Relaxed structures: WTiO4

Biaxial strain was applied to WTiO4 in the (001) plane. Positive strain is tensile. The atoms and the rest of the lattice relaxed, so that the only stress is the imposed one.

WTiO4 (P-421m), +1.5% biaxial strain in the (001) plane, relaxed in PBEsol (VASP):
{"group": "P-42_1m", "cell": {"a": 4.834, "c": 5.643}, "sites": [["O", "4e", 0.2076, 0.7076, 0.3714], ["O", "4e", 0.212, 0.712, 0.8858], ["Ti", "2c", 0, 0.5, 0.6189], ["W", "2c", 0, 0.5, 0.1297]]}

WTiO4 (P-421m), +3% biaxial strain in the (001) plane, relaxed in PBEsol (VASP):
{"group": "P-42_1m", "cell": {"a": 4.905, "c": 5.572}, "sites": [["O", "4e", 0.207, 0.707, 0.3715], ["O", "4e", 0.2145, 0.7145, 0.886], ["Ti", "2c", 0, 0.5, 0.6199], ["W", "2c", 0, 0.5, 0.1286]]}

WTiO4 (P-421m), +4.5% biaxial strain in the (001) plane, relaxed in PBEsol (VASP):
{"group": "P-42_1m", "cell": {"a": 4.977, "c": 5.515}, "sites": [["O", "4e", 0.2055, 0.7055, 0.3718], ["O", "4e", 0.2164, 0.7164, 0.8861], ["Ti", "2c", 0, 0.5, 0.6207], ["W", "2c", 0, 0.5, 0.1273]]}

WTiO4 (P-421m), +4.5% biaxial strain in the (001) plane, other dimensions held, relaxed in PBEsol (VASP):
{"group": "P-42_1m", "cell": {"a": 4.977, "c": 5.726}, "sites": [["O", "4e", 0.2012, 0.7012, 0.3706], ["O", "4e", 0.2132, 0.7132, 0.8882], ["Ti", "2c", 0, 0.5, 0.6192], ["W", "2c", 0, 0.5, 0.1258]]}
